Relaxed structures: NaZn2Ge2

A uniaxial stress strained NaZn2Ge2 along [001]. Positive strain is tensile. Indices refer to the conventional cell of the ordered crystal (I4/mmm). The atoms and the rest of the lattice relaxed, so that the only stress is the imposed one.

NaZn2Ge2 (I4/mmm), relaxed in PBEsol (our DFT code):
{"group": "I4/mmm", "cell": {"a": 4.173, "c": 10.711}, "sites": [["Ge", "4e", 0, 0, 0.3854], ["Na", "2a", 0, 0, 0], ["Zn", "4d", 0, 0.5, 0.25]]}

NaZn2Ge2 (I4/mmm), relaxed in LDA (GPAW):
{"group": "I4/mmm", "cell": {"a": 4.11, "c": 10.577}, "sites": [["Ge", "4e", 0, 0, 0.3851], ["Na", "2a", 0, 0, 0], ["Zn", "4d", 0, 0.5, 0.25]]}

NaZn2Ge2 (I4/mmm), relaxed in PBE+D3(BJ) (CP2K):
{"group": "I4/mmm", "cell": {"a": 4.198, "c": 10.787}, "sites": [["Ge", "4e", 0, 0, 0.3857], ["Na", "2a", 0, 0, 0], ["Zn", "4d", 0, 0.5, 0.25]]}

NaZn2Ge2 (I4/mmm), -2% uniaxial strain along [001], relaxed in PBEsol (our DFT code):
{"group": "I4/mmm", "cell": {"a": 4.197, "c": 10.497}, "sites": [["Ge", "4e", 0, 0, 0.3846], ["Na", "2a", 0, 0, 0], ["Zn", "4d", 0, 0.5, 0.25]]}

NaZn2Ge2 (I4/mmm), -2% uniaxial strain along [001], relaxed in LDA (GPAW):
{"group": "I4/mmm", "cell": {"a": 4.134, "c": 10.366}, "sites": [["Ge", "4e", 0, 0, 0.3843], ["Na", "2a", 0, 0, 0], ["Zn", "4d", 0, 0.5, 0.25]]}

NaZn2Ge2 (I4/mmm), -2% uniaxial strain along [001], relaxed in PBE+D3(BJ) (CP2K):
{"group": "I4/mmm", "cell": {"a": 4.221, "c": 10.572}, "sites": [["Ge", "4e", 0, 0, 0.385], ["Na", "2a", 0, 0, 0], ["Zn", "4d", 0, 0.5, 0.25]]}

NaZn2Ge2 (I4/mmm), -1% uniaxial strain along [001], relaxed in PBEsol (our DFT code):
{"group": "I4/mmm", "cell": {"a": 4.185, "c": 10.604}, "sites": [["Ge", "4e", 0, 0, 0.385], ["Na", "2a", 0, 0, 0], ["Zn", "4d", 0, 0.5, 0.25]]}

NaZn2Ge2 (I4/mmm), -1% uniaxial strain along [001], relaxed in LDA (GPAW):
{"group": "I4/mmm", "cell": {"a": 4.121, "c": 10.471}, "sites": [["Ge", "4e", 0, 0, 0.3847], ["Na", "2a", 0, 0, 0], ["Zn", "4d", 0, 0.5, 0.25]]}

NaZn2Ge2 (I4/mmm), -1% uniaxial strain along [001], relaxed in PBE+D3(BJ) (CP2K):
{"group": "I4/mmm", "cell": {"a": 4.209, "c": 10.68}, "sites": [["Ge", "4e", 0, 0, 0.3854], ["Na", "2a", 0, 0, 0], ["Zn", "4d", 0, 0.5, 0.25]]}

NaZn2Ge2 (I4/mmm), +1% uniaxial strain along [001], relaxed in PBEsol (our DFT code):
{"group": "I4/mmm", "cell": {"a": 4.163, "c": 10.818}, "sites": [["Ge", "4e", 0, 0, 0.3857], ["Na", "2a", 0, 0, 0], ["Zn", "4d", 0, 0.5, 0.25]]}

NaZn2Ge2 (I4/mmm), +1% uniaxial strain along [001], relaxed in LDA (GPAW):
{"group": "I4/mmm", "cell": {"a": 4.1, "c": 10.683}, "sites": [["Ge", "4e", 0, 0, 0.3854], ["Na", "2a", 0, 0, 0], ["Zn", "4d", 0, 0.5, 0.25]]}

NaZn2Ge2 (I4/mmm), +1% uniaxial strain along [001], relaxed in PBE+D3(BJ) (CP2K):
{"group": "I4/mmm", "cell": {"a": 4.188, "c": 10.895}, "sites": [["Ge", "4e", 0, 0, 0.386], ["Na", "2a", 0, 0, 0], ["Zn", "4d", 0, 0.5, 0.25]]}

NaZn2Ge2 (I4/mmm), +2% uniaxial strain along [001], relaxed in PBEsol (our DFT code):
{"group": "I4/mmm", "cell": {"a": 4.154, "c": 10.926}, "sites": [["Ge", "4e", 0, 0, 0.3859], ["Na", "2a", 0, 0, 0], ["Zn", "4d", 0, 0.5, 0.25]]}

NaZn2Ge2 (I4/mmm), +2% uniaxial strain along [001], relaxed in LDA (GPAW):
{"group": "I4/mmm", "cell": {"a": 4.09, "c": 10.789}, "sites": [["Ge", "4e", 0, 0, 0.3857], ["Na", "2a", 0, 0, 0], ["Zn", "4d", 0, 0.5, 0.25]]}

NaZn2Ge2 (I4/mmm), +2% uniaxial strain along [001], relaxed in r2SCAN (our DFT code):
{"group": "I4/mmm", "cell": {"a": 4.174, "c": 10.918}, "sites": [["Ge", "4e", 0, 0, 0.3862], ["Na", "2a", 0, 0, 0], ["Zn", "4d", 0, 0.5, 0.25]]}

NaZn2Ge2 (I4/mmm), +2% uniaxial strain along [001], relaxed in PBE+D3(BJ) (CP2K):
{"group": "I4/mmm", "cell": {"a": 4.179, "c": 11.003}, "sites": [["Ge", "4e", 0, 0, 0.3862], ["Na", "2a", 0, 0, 0], ["Zn", "4d", 0, 0.5, 0.25]]}

NaZn2Ge2 (I4/mmm), +2% uniaxial strain along [001], other dimensions held, relaxed in PBEsol (our DFT code):
{"group": "I4/mmm", "cell": {"a": 4.173, "c": 10.926}, "sites": [["Ge", "4e", 0, 0, 0.3857], ["Na", "2a", 0, 0, 0], ["Zn", "4d", 0, 0.5, 0.25]]}

NaZn2Ge2 (I4/mmm), +2% uniaxial strain along [001], other dimensions held, relaxed in LDA (GPAW):
{"group": "I4/mmm", "cell": {"a": 4.11, "c": 10.789}, "sites": [["Ge", "4e", 0, 0, 0.3854], ["Na", "2a", 0, 0, 0], ["Zn", "4d", 0, 0.5, 0.25]]}

NaZn2Ge2 (I4/mmm), +2% uniaxial strain along [001], other dimensions held, relaxed in PBE+D3(BJ) (CP2K):
{"group": "I4/mmm", "cell": {"a": 4.198, "c": 11.003}, "sites": [["Ge", "4e", 0, 0, 0.386], ["Na", "2a", 0, 0, 0], ["Zn", "4d", 0, 0.5, 0.25]]}
